Relaxed structures from a DFT study of interstitial C in Si (Fd-3m)

They can include metastable forms and reference structures, such as a clean host or a free molecule. Learned potentials proposed many of the starting structures, and made any amorphous part.

A periodic cell (CSi54, charge +2), relaxed in r2SCAN:
55
Lattice="8.1665 -8.1665 0 8.1665 0 8.1665 0 -8.1665 8.1665" pbc="T T T"
C 8.853 -7.488 1.647
Si 4.77 -3.407 1.961
Si 7.639 -6.229 2.235
Si 1.903 -0.584 2.232
Si 3.417 -4.751 3.342
Si 8.764 -10.239 3.496
Si 6.121 -7.551 3.465
Si 4.801 -6.069 4.699
Si 2.081 -3.39 4.716
Si 7.455 -3.413 4.714
Si 4.73 -0.732 4.691
Si 7.458 -8.869 4.869
Si 10.236 -6.109 4.869
Si 8.808 -12.869 6.026
Si 3.471 -7.497 6.016
Si 11.564 -10.204 6.119
Si 6.136 -4.761 6.12
Si 6.085 -10.241 6.2
Si 8.846 -7.487 6.171
Si 2.213 -5.945 7.244
Si 7.312 -0.85 7.236
Si 7.5 -11.592 7.507
Si 10.216 -8.859 7.497
Si 4.728 -8.826 7.503
Si 7.48 -6.114 7.497
Si 12.964 -6.149 7.5
Si 4.766 -3.398 7.46
Si 10.187 -3.374 7.506
Si 0.668 -7.474 8.035
Si 6.121 -7.484 8.842
Si 11.576 -7.492 8.843
Si 8.84 -4.757 8.85
Si 6.236 -13.039 8.871
Si 11.59 -12.914 8.863
Si 8.857 -10.22 8.85
Si 14.281 -10.218 8.863
Si 3.299 -10.11 8.873
Si 10.208 -11.578 10.211
Si 7.488 -8.851 10.181
Si 12.935 -8.842 10.206
Si 4.763 -6.136 10.203
Si 10.214 -6.122 10.182
Si 7.488 -3.401 10.209
Si 6.113 -10.222 11.506
Si 8.851 -7.487 11.527
Si 11.57 -15.587 11.627
Si 14.273 -12.919 11.561
Si 11.589 -10.225 11.563
Si 8.927 -12.902 11.665
Si 12.931 -11.575 12.947
Si 10.214 -8.845 12.875
Si 7.486 -6.131 12.873
Si 14.215 -15.637 14.172
Si 8.877 -10.258 14.192
Si 11.6 -12.896 14.37

A periodic cell (CSi54, charge +4), relaxed in r2SCAN:
55
Lattice="8.1665 -8.1665 0 8.1665 0 8.1665 0 -8.1665 8.1665" pbc="T T T"
Si 7.544 -5.901 1.924
Si 4.788 -3.432 2.082
Si 2.256 -0.936 2.205
Si 6.182 -7.395 3.316
Si 8.792 -10.259 3.432
Si 3.395 -4.772 3.403
Si 7.49 -8.778 4.733
Si 10.195 -6.096 4.748
Si 7.434 -3.43 4.736
Si 4.727 -6.141 4.804
Si 2.072 -3.394 4.79
Si 4.774 -0.649 4.769
Si 8.776 -12.824 6.091
Si 11.562 -10.153 6.106
Si 6.095 -10.107 6.071
Si 8.846 -7.448 6.095
Si 6.103 -4.772 6.108
Si 3.278 -7.455 6.247
Si 7.327 -0.89 7.328
Si 4.731 -3.399 7.448
Si 7.459 -11.441 7.469
Si 4.736 -8.823 7.525
Si 10.21 -8.788 7.486
Si 7.471 -6.119 7.488
Si 12.931 -6.082 7.498
Si 10.2 -3.439 7.488
Si 1.869 -5.943 7.626
Si 6.101 -12.815 8.771
Si 3.477 -10.32 8.816
Si 8.845 -10.13 8.825
Si 0.801 -8.31 8.792
Si 6.113 -7.464 8.836
Si 11.572 -7.442 8.828
Si 8.836 -4.779 8.832
C 8.789 -14.717 8.883
Si 11.58 -12.818 8.917
Si 14.232 -10.259 8.904
Si 10.219 -11.43 10.247
Si 7.474 -8.809 10.227
Si 12.941 -8.777 10.22
Si 4.756 -6.102 10.211
Si 10.201 -6.115 10.228
Si 7.473 -3.447 10.227
Si 6.118 -10.181 11.548
Si 11.578 -15.615 11.56
Si 14.26 -12.921 11.585
Si 8.899 -12.836 11.552
Si 11.591 -10.104 11.597
Si 8.836 -7.46 11.569
Si 12.921 -11.523 12.945
Si 7.484 -6.1 12.948
Si 10.176 -8.803 12.979
Si 8.854 -10.293 14.217
Si 14.277 -15.605 14.281
Si 11.572 -12.917 14.253

A periodic cell (CSi54), relaxed in r2SCAN:
55
Lattice="8.1665 -8.1665 0 8.1665 0 8.1665 0 -8.1665 8.1665" pbc="T T T"
Si 2.015 -0.702 1.936
Si 7.515 -6.139 2.091
Si 4.74 -3.369 2.094
Si 8.848 -10.209 3.353
Si 6.126 -7.49 3.429
Si 3.396 -4.765 3.429
Si 4.723 -0.726 4.646
Si 7.506 -8.865 4.748
Si 10.169 -6.157 4.655
Si 2.02 -3.388 4.75
Si 4.762 -6.127 4.772
Si 7.494 -3.395 4.756
Si 8.83 -12.946 6.095
Si 6.113 -10.22 6.092
Si 11.577 -10.198 6.092
Si 3.392 -7.496 6.119
Si 8.862 -7.476 6.094
Si 6.131 -4.757 6.118
Si 7.46 -11.593 7.443
Si 10.224 -8.833 7.447
Si 10.322 -3.513 7.379
Si 7.371 -0.567 7.38
Si 4.766 -8.861 7.456
Si 2.028 -6.122 7.459
Si 7.499 -6.13 7.456
Si 4.759 -3.391 7.456
Si 12.932 -6.127 8.019
Si 8.797 -15.643 8.795
Si 11.566 -12.928 8.815
Si 3.406 -10.252 8.795
Si 8.841 -10.214 8.792
Si 14.289 -10.169 8.791
Si 6.127 -7.49 8.813
Si 8.896 -4.774 8.79
Si 6.213 -12.829 9.021
Si 11.482 -7.59 9.01
Si 7.517 -3.381 10.1
Si 10.2 -11.564 10.16
Si 7.488 -8.857 10.16
Si 4.766 -6.123 10.161
Si 12.953 -8.885 10.255
Si 10.18 -6.113 10.25
Si 11.539 -15.68 11.468
Si 14.325 -12.898 11.467
Si 11.535 -10.204 11.545
Si 8.849 -7.523 11.546
Si 8.845 -12.9 11.552
Si 6.152 -10.214 11.551
Si 12.969 -11.518 12.808
Si 7.53 -6.094 12.814
Si 10.198 -8.858 12.92
Si 14.158 -15.528 13.994
Si 11.707 -13.049 13.994
Si 8.845 -10.207 14.306
C 12.955 -14.266 14.434

A periodic cell (CSi54, atomic moments summing to 0.8 μB), relaxed in r2SCAN:
55
Lattice="8.1665 -8.1665 0 8.1665 0 8.1665 0 -8.1665 8.1665" pbc="T T T"
Si 1.995 -0.702 1.907
Si 7.545 -6.107 2.116
Si 4.74 -3.374 2.051
Si 8.842 -10.203 3.339
Si 6.124 -7.488 3.413
Si 3.394 -4.761 3.399
Si 4.704 -0.708 4.622
Si 7.5 -8.862 4.738
Si 10.2 -6.164 4.664
Si 2.023 -3.384 4.724
Si 4.756 -6.122 4.753
Si 7.491 -3.378 4.763
Si 8.832 -12.93 6.08
Si 6.122 -10.229 6.091
Si 11.569 -10.193 6.078
Si 3.388 -7.488 6.106
Si 8.866 -7.485 6.089
Si 6.122 -4.754 6.104
Si 4.764 -8.858 7.439
Si 2.023 -6.114 7.445
Si 7.495 -6.129 7.437
Si 10.29 -3.487 7.376
Si 4.754 -3.384 7.444
Si 7.309 -0.504 7.399
Si 7.478 -11.586 7.454
Si 10.228 -8.837 7.452
Si 13.289 -6.469 8.131
Si 8.783 -15.617 8.793
Si 11.557 -12.917 8.804
Si 3.402 -10.244 8.778
Si 8.853 -10.211 8.808
Si 14.259 -10.149 8.792
Si 6.129 -7.492 8.797
Si 8.878 -4.766 8.777
Si 6.236 -12.844 9.014
Si 11.49 -7.593 9.006
Si 4.762 -6.122 10.136
Si 7.508 -3.358 10.076
Si 10.204 -11.567 10.18
Si 7.487 -8.85 10.16
Si 10.178 -6.104 10.211
Si 12.913 -8.908 10.279
Si 11.523 -15.678 11.434
Si 14.317 -12.885 11.436
Si 6.139 -10.21 11.539
Si 8.846 -7.503 11.54
Si 8.868 -12.899 11.596
Si 11.536 -10.23 11.594
Si 12.969 -11.562 12.833
Si 7.516 -6.066 12.793
Si 10.18 -8.855 12.928
Si 14.133 -15.5 13.984
Si 11.666 -13.033 14.072
Si 8.818 -10.184 14.325
C 12.908 -14.267 14.574

A periodic cell (CSi54, charge -2), relaxed in r2SCAN:
55
Lattice="8.1665 -8.1665 0 8.1665 0 8.1665 0 -8.1665 8.1665" pbc="T T T"
C 8.805 -7.499 1.699
Si 4.807 -3.43 1.891
Si 1.882 -0.522 2.163
Si 7.657 -6.295 2.358
Si 3.449 -4.737 3.341
Si 8.838 -10.203 3.431
Si 6.086 -7.524 3.518
Si 2.077 -3.387 4.68
Si 4.75 -0.706 4.68
Si 7.458 -8.909 4.838
Si 4.738 -6.103 4.763
Si 10.271 -6.097 4.845
Si 7.469 -3.379 4.762
Si 8.887 -12.884 5.986
Si 11.579 -10.214 6.094
Si 3.419 -7.511 6.087
Si 8.851 -7.493 6.137
Si 6.117 -4.755 6.128
Si 6.111 -10.264 6.225
Si 2.053 -6.076 7.277
Si 7.434 -0.724 7.256
Si 7.525 -11.663 7.481
Si 4.718 -8.862 7.507
Si 10.225 -8.864 7.475
Si 13.038 -6.167 7.481
Si 7.484 -6.121 7.481
Si 4.754 -3.395 7.491
Si 10.232 -3.353 7.506
Si 8.343 -15.183 8.2
Si 11.516 -12.97 8.802
Si 8.853 -10.241 8.831
Si 14.332 -10.162 8.802
Si 6.11 -7.491 8.84
Si 11.607 -7.494 8.827
Si 8.858 -4.747 8.837
Si 6.405 -13.207 8.875
Si 3.295 -10.094 8.952
Si 10.199 -11.607 10.207
Si 7.488 -8.869 10.175
Si 12.972 -8.838 10.202
Si 4.724 -6.134 10.184
Si 10.24 -6.122 10.17
Si 7.501 -3.364 10.182
Si 14.28 -12.916 11.518
Si 6.103 -10.245 11.512
Si 11.599 -10.233 11.54
Si 8.86 -7.49 11.52
Si 11.561 -15.641 11.598
Si 8.888 -12.896 11.689
Si 12.944 -11.58 12.942
Si 10.228 -8.859 12.874
Si 7.488 -6.121 12.854
Si 14.255 -15.689 14.155
Si 8.882 -10.234 14.238
Si 11.632 -12.918 14.394

A periodic cell (CSi54, charge -1, atomic moments summing to 0.3 μB), relaxed in r2SCAN:
55
Lattice="8.1665 -8.1665 0 8.1665 0 8.1665 0 -8.1665 8.1665" pbc="T T T"
Si 1.996 -0.694 1.916
Si 4.739 -3.388 2.046
Si 7.531 -6.104 2.124
Si 8.839 -10.201 3.347
Si 6.127 -7.493 3.428
Si 3.391 -4.758 3.41
Si 4.723 -0.719 4.618
Si 10.199 -6.141 4.677
Si 2.017 -3.383 4.738
Si 7.503 -8.864 4.761
Si 4.756 -6.123 4.761
Si 7.492 -3.377 4.755
Si 8.82 -12.941 6.08
Si 6.114 -10.239 6.099
Si 11.578 -10.187 6.076
Si 3.381 -7.489 6.112
Si 8.88 -7.478 6.098
Si 6.125 -4.749 6.109
Si 4.761 -8.86 7.446
Si 7.499 -6.126 7.443
Si 10.295 -3.488 7.358
Si 7.285 -0.484 7.386
Si 7.461 -11.608 7.465
Si 10.248 -8.828 7.463
Si 2.016 -6.115 7.454
Si 4.755 -3.381 7.452
Si 13.287 -6.471 8.047
Si 8.769 -15.62 8.8
Si 11.557 -12.918 8.813
Si 3.394 -10.248 8.784
Si 8.851 -10.214 8.793
Si 14.264 -10.141 8.8
Si 6.129 -7.49 8.804
Si 8.889 -4.76 8.779
Si 6.212 -12.878 9.016
Si 11.53 -7.581 9.005
Si 4.763 -6.122 10.149
Si 7.505 -3.364 10.083
Si 10.198 -11.562 10.18
Si 7.492 -8.856 10.156
Si 10.2 -6.107 10.203
Si 12.91 -8.9 10.288
Si 11.522 -15.676 11.454
Si 14.316 -12.884 11.457
Si 6.136 -10.225 11.522
Si 8.862 -7.501 11.518
Si 8.862 -12.902 11.59
Si 11.537 -10.225 11.586
Si 12.948 -11.553 12.84
Si 7.525 -6.089 12.788
Si 10.18 -8.855 12.919
Si 14.112 -15.478 13.957
Si 11.689 -13.043 14.074
Si 8.813 -10.177 14.327
C 12.922 -14.261 14.519

A periodic cell (CSi54, charge +1, atomic moments summing to 0.5 μB), relaxed in r2SCAN:
55
Lattice="8.1665 -8.1665 0 8.1665 0 8.1665 0 -8.1665 8.1665" pbc="T T T"
C 8.85 -7.488 1.724
Si 4.766 -3.403 1.986
Si 7.61 -6.242 2.261
Si 1.926 -0.566 2.261
Si 3.413 -4.755 3.358
Si 8.79 -10.233 3.471
Si 6.103 -7.543 3.47
Si 4.782 -6.095 4.716
Si 2.073 -3.387 4.714
Si 7.46 -3.415 4.716
Si 4.75 -0.709 4.714
Si 7.456 -8.878 4.847
Si 10.237 -6.098 4.848
Si 8.83 -12.881 6.02
Si 3.451 -7.503 6.023
Si 11.571 -10.208 6.116
Si 6.127 -4.763 6.116
Si 6.093 -10.239 6.196
Si 8.845 -7.488 6.152
Si 2.171 -5.991 7.258
Si 7.356 -0.811 7.255
Si 7.502 -11.608 7.494
Si 10.217 -8.856 7.482
Si 4.726 -8.83 7.495
Si 7.479 -6.116 7.483
Si 12.97 -6.144 7.492
Si 4.765 -3.402 7.469
Si 10.192 -3.365 7.493
Si 0.676 -7.482 8.118
Si 11.568 -12.932 8.847
Si 8.854 -10.221 8.838
Si 14.293 -10.206 8.847
Si 6.114 -7.48 8.838
Si 11.582 -7.493 8.837
Si 8.842 -4.751 8.838
Si 6.229 -13.036 8.881
Si 3.301 -10.108 8.882
Si 10.204 -11.58 10.197
Si 7.482 -8.852 10.171
Si 12.94 -8.843 10.197
Si 4.753 -6.13 10.196
Si 10.216 -6.118 10.171
Si 7.49 -3.394 10.196
Si 14.272 -12.913 11.548
Si 6.118 -10.216 11.524
Si 11.588 -10.227 11.549
Si 8.849 -7.485 11.518
Si 11.591 -15.597 11.638
Si 8.905 -12.909 11.64
Si 12.93 -11.57 12.941
Si 10.212 -8.847 12.861
Si 7.485 -6.122 12.86
Si 14.245 -15.636 14.185
Si 8.867 -10.254 14.188
Si 11.6 -12.902 14.361

A periodic cell (CSi54, charge -2), relaxed in r2SCAN:
55
Lattice="8.1665 -8.1665 0 8.1665 0 8.1665 0 -8.1665 8.1665" pbc="T T T"
Si 7.608 -6.24 1.747
Si 4.866 -3.506 2.086
Si 2.28 -0.917 2.329
Si 6.21 -7.459 3.316
Si 3.422 -4.797 3.439
Si 8.845 -10.274 3.495
Si 7.485 -8.831 4.749
Si 10.195 -6.122 4.749
Si 4.748 -6.207 4.77
Si 2.056 -3.44 4.802
Si 7.559 -3.405 4.766
Si 4.808 -0.694 4.804
Si 8.778 -12.867 6.109
Si 11.569 -10.206 6.144
Si 6.07 -10.132 6.13
Si 8.835 -7.473 6.13
Si 6.111 -4.76 6.087
Si 3.237 -7.465 6.265
Si 7.431 -11.5 7.45
Si 4.671 -8.823 7.538
Si 10.199 -8.836 7.495
Si 7.465 -6.107 7.479
Si 12.867 -6.072 7.451
Si 4.764 -3.397 7.492
Si 10.185 -3.313 7.535
Si 1.722 -6.132 7.559
Si 7.516 -0.364 7.56
C 8.445 -15.251 8.481
Si 1.681 -8.442 8.468
Si 6.156 -12.96 8.816
Si 11.47 -12.976 8.836
Si 14.345 -10.11 8.833
Si 3.519 -10.33 8.937
Si 8.82 -10.195 8.857
Si 6.096 -7.476 8.853
Si 11.56 -7.462 8.857
Si 8.835 -4.74 8.851
Si 10.194 -11.561 10.215
Si 7.465 -8.828 10.222
Si 12.927 -8.836 10.217
Si 4.714 -6.127 10.195
Si 10.192 -6.106 10.219
Si 7.487 -3.357 10.196
Si 8.82 -13.014 11.479
Si 14.241 -12.882 11.536
Si 6.159 -10.233 11.604
Si 11.533 -10.174 11.582
Si 8.825 -7.464 11.588
Si 11.636 -15.649 11.667
Si 12.894 -11.532 12.936
Si 10.179 -8.83 12.946
Si 7.435 -6.071 12.895
Si 14.243 -15.588 14.28
Si 11.492 -12.877 14.294
Si 8.807 -10.07 14.415

A periodic cell (CSi128), relaxed in r2SCAN:
129
Lattice="10.8887 -10.8887 0 10.8887 0 10.8887 0 -10.8887 10.8887" pbc="T T T"
Si 4.761 -3.427 2.019
Si 2.014 -0.68 2.019
Si 10.26 -8.865 2.157
Si 7.466 -6.071 2.158
Si 11.564 -12.925 3.405
Si 3.407 -4.768 3.405
Si 8.853 -10.214 3.475
Si 6.119 -7.479 3.476
Si 4.746 -0.696 4.712
Si 10.223 -11.583 4.808
Si 12.932 -8.86 4.77
Si 7.486 -8.847 4.817
Si 4.747 -6.11 4.808
Si 10.218 -6.114 4.806
Si 2.041 -3.403 4.761
Si 7.471 -3.4 4.77
Si 11.565 -15.656 6.116
Si 14.295 -12.927 6.116
Si 8.847 -12.942 6.153
Si 6.117 -10.215 6.16
Si 11.582 -10.208 6.153
Si 3.389 -7.486 6.153
Si 8.854 -7.479 6.16
Si 6.124 -4.752 6.153
Si 15.611 -8.863 7.403
Si 7.467 -0.725 7.401
Si 10.213 -14.309 7.502
Si 7.485 -11.578 7.511
Si 12.949 -11.574 7.502
Si 4.754 -8.847 7.511
Si 10.218 -8.846 7.511
Si 2.02 -6.121 7.503
Si 7.486 -6.116 7.511
Si 12.949 -6.131 7.495
Si 4.757 -3.386 7.502
Si 10.2 -3.384 7.495
Si 11.544 -18.39 8.848
Si 8.832 -15.672 8.846
Si 17.026 -12.912 8.846
Si 14.312 -10.193 8.847
Si 14.282 -15.647 8.852
Si 6.122 -12.945 8.863
Si 11.576 -12.936 8.852
Si 3.385 -10.21 8.862
Si 8.852 -10.212 8.862
Si 6.119 -7.481 8.862
Si 11.586 -7.483 8.863
Si 8.849 -4.748 8.863
Si 10.18 -17.039 10.217
Si 7.491 -14.305 10.218
Si 12.929 -14.292 10.224
Si 4.757 -11.574 10.213
Si 10.217 -11.577 10.215
Si 15.674 -11.548 10.215
Si 12.946 -8.852 10.219
Si 2.025 -8.841 10.218
Si 7.486 -8.847 10.213
Si 15.795 -6.264 10.171
Si 4.755 -6.117 10.215
Si 10.214 -6.119 10.213
Si 7.48 -3.388 10.219
Si 12.93 -3.401 10.182
Si 10.064 -0.538 10.172
Si 18.377 -8.848 10.845
Si 11.527 -21.079 11.565
Si 14.281 -18.369 11.573
Si 6.141 -15.69 11.566
Si 11.555 -15.664 11.568
Si 17.007 -15.643 11.573
Si 3.39 -12.939 11.562
Si 8.852 -12.938 11.573
Si 14.301 -12.92 11.569
Si 19.719 -12.89 11.565
Si 6.122 -10.21 11.568
Si 11.579 -10.213 11.573
Si 8.85 -7.483 11.568
Si 14.334 -7.502 11.563
Si 11.581 -4.753 11.561
Si 8.944 -18.274 11.815
Si 16.916 -10.312 11.806
Si 12.921 -17.013 12.938
Si 10.208 -14.299 12.939
Si 15.652 -14.284 12.939
Si 7.486 -11.574 12.923
Si 12.939 -11.57 12.939
Si 4.757 -8.845 12.922
Si 10.214 -8.848 12.923
Si 7.485 -6.119 12.922
Si 12.958 -6.123 12.906
Si 10.21 -3.377 12.907
Si 18.394 -11.621 13.044
Si 15.605 -8.828 13.041
Si 14.27 -21.098 14.263
Si 11.596 -18.359 14.347
Si 17.011 -18.372 14.279
Si 8.861 -15.624 14.347
Si 14.282 -15.645 14.289
Si 19.738 -15.632 14.263
Si 17 -12.956 14.345
Si 6.122 -12.949 14.264
Si 11.576 -12.938 14.289
Si 8.849 -10.209 14.278
Si 14.268 -10.222 14.342
Si 11.59 -7.482 14.263
Si 15.649 -17.009 15.634
Si 10.212 -11.572 15.634
Si 7.486 -8.847 15.631
Si 10.225 -6.109 15.601
Si 12.93 -14.291 15.666
Si 18.389 -14.291 15.656
Si 15.643 -11.579 15.694
Si 12.931 -8.833 15.654
Si 16.989 -21.119 16.953
Si 14.272 -18.368 16.979
Si 19.758 -18.351 16.954
Si 11.581 -15.64 17.049
Si 17.008 -15.629 16.975
Si 8.853 -12.95 16.978
Si 14.279 -12.941 17.05
Si 11.592 -10.213 16.975
Si 18.391 -16.966 18.287
Si 10.252 -8.833 18.288
Si 15.66 -14.309 18.383
Si 12.911 -11.562 18.384
Si 19.599 -20.963 19.502
Si 17.152 -18.505 19.504
Si 14.354 -15.713 19.755
Si 11.504 -12.866 19.755
C 18.394 -19.716 19.998

A periodic cell (CSi128, charge -1, atomic moments summing to 0.3 μB), relaxed in r2SCAN:
129
Lattice="10.8887 -10.8887 0 10.8887 0 10.8887 0 -10.8887 10.8887" pbc="T T T"
Si 4.765 -3.428 2.009
Si 2.003 -0.673 2.002
Si 7.476 -6.087 2.126
Si 10.275 -8.834 2.168
Si 11.563 -12.922 3.399
Si 3.409 -4.767 3.398
Si 8.852 -10.21 3.455
Si 6.122 -7.48 3.456
Si 4.748 -0.691 4.705
Si 10.219 -11.576 4.798
Si 12.949 -8.857 4.78
Si 7.489 -8.847 4.804
Si 4.755 -6.114 4.795
Si 10.222 -6.11 4.803
Si 2.043 -3.401 4.755
Si 7.482 -3.402 4.76
Si 11.566 -15.655 6.11
Si 8.854 -12.947 6.148
Si 14.297 -12.924 6.109
Si 11.589 -10.212 6.148
Si 3.39 -7.484 6.142
Si 6.126 -4.749 6.142
Si 6.12 -10.212 6.152
Si 8.854 -7.478 6.152
Si 15.625 -8.851 7.409
Si 7.469 -0.722 7.384
Si 10.215 -14.314 7.505
Si 7.488 -11.579 7.502
Si 12.956 -11.574 7.505
Si 4.753 -8.847 7.504
Si 10.222 -8.846 7.501
Si 2.022 -6.122 7.497
Si 7.489 -6.112 7.504
Si 12.952 -6.126 7.487
Si 4.764 -3.381 7.497
Si 10.207 -3.371 7.497
Si 11.541 -18.388 8.84
Si 8.833 -15.685 8.844
Si 14.285 -15.644 8.844
Si 17.03 -12.901 8.839
Si 14.327 -10.192 8.844
Si 6.123 -12.946 8.854
Si 11.584 -12.942 8.853
Si 3.382 -10.209 8.856
Si 8.855 -10.213 8.854
Si 6.12 -7.479 8.855
Si 11.589 -7.481 8.854
Si 8.851 -4.741 8.856
Si 10.177 -17.05 10.224
Si 7.49 -14.312 10.208
Si 12.937 -14.295 10.23
Si 4.756 -11.576 10.205
Si 10.221 -11.578 10.211
Si 15.691 -11.537 10.224
Si 2.022 -8.841 10.212
Si 7.488 -8.846 10.207
Si 12.955 -8.848 10.209
Si 15.788 -6.256 10.154
Si 4.756 -6.114 10.211
Si 10.218 -6.114 10.205
Si 7.484 -3.38 10.212
Si 12.927 -3.396 10.169
Si 10.01 -0.479 10.166
Si 18.649 -9.116 10.858
Si 11.509 -21.062 11.561
Si 14.278 -18.368 11.568
Si 6.139 -15.697 11.556
Si 11.557 -15.672 11.565
Si 17.01 -15.637 11.567
Si 3.386 -12.94 11.558
Si 8.853 -12.945 11.564
Si 14.315 -12.915 11.565
Si 19.704 -12.866 11.562
Si 6.122 -10.211 11.562
Si 11.588 -10.211 11.564
Si 8.854 -7.48 11.562
Si 14.34 -7.497 11.556
Si 11.583 -4.745 11.558
Si 8.947 -18.301 11.805
Si 16.944 -10.305 11.802
Si 12.923 -17.014 12.943
Si 10.21 -14.304 12.934
Si 15.657 -14.282 12.943
Si 7.49 -11.577 12.915
Si 12.946 -11.568 12.934
Si 4.757 -8.844 12.917
Si 10.22 -8.848 12.915
Si 7.487 -6.115 12.916
Si 12.96 -6.123 12.898
Si 10.204 -3.362 12.89
Si 15.619 -8.835 13.014
Si 18.364 -11.632 13.056
Si 14.266 -21.099 14.255
Si 17.014 -18.371 14.273
Si 8.856 -15.637 14.331
Si 14.287 -15.645 14.286
Si 19.742 -15.624 14.255
Si 6.122 -12.95 14.259
Si 11.58 -12.937 14.28
Si 8.85 -10.207 14.271
Si 14.28 -10.214 14.33
Si 11.593 -7.481 14.259
Si 11.614 -18.362 14.366
Si 17.004 -12.971 14.366
Si 15.652 -17.009 15.632
Si 10.215 -11.572 15.625
Si 7.488 -8.846 15.626
Si 12.934 -8.84 15.647
Si 10.222 -6.106 15.594
Si 12.931 -14.289 15.662
Si 18.388 -14.306 15.667
Si 15.641 -11.58 15.692
Si 16.986 -21.114 16.949
Si 19.755 -18.344 16.95
Si 14.285 -18.369 16.985
Si 11.578 -15.632 17.048
Si 17.012 -15.641 16.984
Si 8.856 -12.948 16.97
Si 14.274 -12.936 17.049
Si 11.591 -10.213 16.97
Si 18.381 -16.983 18.297
Si 10.251 -8.828 18.272
Si 15.658 -14.309 18.375
Si 12.902 -11.565 18.385
Si 19.567 -20.926 19.472
Si 17.142 -18.5 19.537
Si 14.351 -15.708 19.753
Si 11.492 -12.849 19.773
C 18.365 -19.712 20.028

A periodic cell (CSi128, charge +1, atomic moments summing to 0.5 μB), relaxed in r2SCAN:
129
Lattice="10.8887 -10.8887 0 10.8887 0 10.8887 0 -10.8887 10.8887" pbc="T T T"
C 11.569 -10.21 1.729
Si 7.539 -6.179 2.023
Si 4.712 -3.352 2.024
Si 10.322 -8.962 2.274
Si 1.928 -0.568 2.272
Si 6.138 -7.492 3.386
Si 3.397 -4.752 3.387
Si 11.53 -12.972 3.498
Si 8.805 -10.247 3.498
Si 4.777 -6.113 4.73
Si 7.473 -3.417 4.73
Si 10.186 -11.592 4.845
Si 7.469 -8.833 4.791
Si 12.951 -8.826 4.845
Si 10.193 -6.109 4.791
Si 2.056 -3.42 4.79
Si 4.78 -0.696 4.79
Si 11.55 -15.641 6.117
Si 14.291 -12.931 6.147
Si 6.135 -10.227 6.118
Si 3.412 -7.477 6.082
Si 8.846 -7.487 6.147
Si 6.124 -4.764 6.113
Si 8.827 -12.95 6.188
Si 11.569 -10.209 6.166
Si 4.797 -8.828 7.429
Si 2.061 -6.09 7.427
Si 10.188 -3.437 7.429
Si 7.45 -0.701 7.427
Si 10.201 -14.316 7.525
Si 7.461 -11.576 7.525
Si 12.933 -11.574 7.513
Si 10.204 -8.844 7.513
Si 15.676 -8.841 7.525
Si 7.478 -6.118 7.487
Si 12.936 -6.102 7.525
Si 4.77 -3.41 7.487
Si 11.549 -18.316 8.733
Si 3.459 -10.228 8.735
Si 14.291 -15.655 8.841
Si 17.014 -12.93 8.841
Si 6.122 -7.486 8.842
Si 8.846 -4.763 8.842
Si 8.845 -15.687 8.88
Si 6.09 -12.932 8.88
Si 11.565 -12.938 8.862
Si 8.839 -10.212 8.862
Si 14.298 -10.206 8.862
Si 11.571 -7.479 8.862
Si 2.168 -8.719 9.974
Si 10.078 -0.808 9.974
Si 10.233 -17.052 10.222
Si 7.476 -14.301 10.215
Si 12.935 -14.299 10.21
Si 10.204 -11.574 10.216
Si 15.658 -11.575 10.21
Si 4.725 -11.545 10.223
Si 18.412 -8.873 10.223
Si 7.479 -8.842 10.21
Si 12.934 -8.844 10.216
Si 4.762 -6.127 10.204
Si 10.202 -6.12 10.21
Si 15.661 -6.117 10.215
Si 7.487 -3.402 10.203
Si 12.905 -3.365 10.223
Si 0.677 -10.206 10.85
Si 8.976 -18.503 11.603
Si 14.288 -18.378 11.575
Si 6.125 -15.654 11.584
Si 11.575 -15.662 11.568
Si 17.013 -15.653 11.565
Si 8.839 -12.938 11.568
Si 14.297 -12.938 11.568
Si 19.738 -12.929 11.575
Si 3.276 -12.805 11.604
Si 6.115 -10.202 11.568
Si 11.568 -10.209 11.566
Si 17.021 -10.216 11.568
Si 8.839 -7.48 11.568
Si 14.298 -7.479 11.568
Si 11.561 -4.756 11.568
Si 12.921 -17.025 12.936
Si 10.209 -14.299 12.92
Si 15.656 -14.296 12.93
Si 7.478 -11.569 12.92
Si 12.933 -11.573 12.919
Si 18.385 -11.561 12.935
Si 4.752 -8.857 12.935
Si 10.204 -8.844 12.918
Si 15.659 -8.849 12.92
Si 7.48 -6.121 12.93
Si 12.929 -6.118 12.92
Si 10.217 -3.393 12.936
Si 16.998 -18.366 14.286
Si 8.852 -15.666 14.275
Si 14.3 -15.667 14.286
Si 19.725 -15.638 14.286
Si 6.112 -12.926 14.276
Si 11.574 -12.938 14.274
Si 17.027 -12.94 14.286
Si 8.838 -10.203 14.273
Si 14.299 -10.214 14.274
Si 11.563 -7.478 14.274
Si 14.332 -21.059 14.386
Si 11.607 -18.334 14.386
Si 12.932 -14.303 15.633
Si 10.201 -11.576 15.618
Si 15.664 -11.572 15.633
Si 7.474 -8.845 15.633
Si 12.937 -8.84 15.618
Si 10.205 -6.114 15.633
Si 15.646 -17.019 15.67
Si 18.378 -14.287 15.67
Si 17 -21.079 17.006
Si 19.719 -18.359 16.98
Si 11.587 -15.664 17.007
Si 17.012 -15.653 17.019
Si 8.837 -12.94 16.97
Si 14.307 -12.947 16.98
Si 11.569 -10.208 16.961
Si 14.31 -18.356 17.077
Si 12.933 -11.574 18.306
Si 10.203 -8.844 18.306
Si 18.376 -17.017 18.378
Si 15.649 -14.29 18.378
Si 19.676 -21.078 19.622
Si 11.588 -12.988 19.624
Si 17.047 -18.374 19.77
Si 14.292 -15.62 19.769
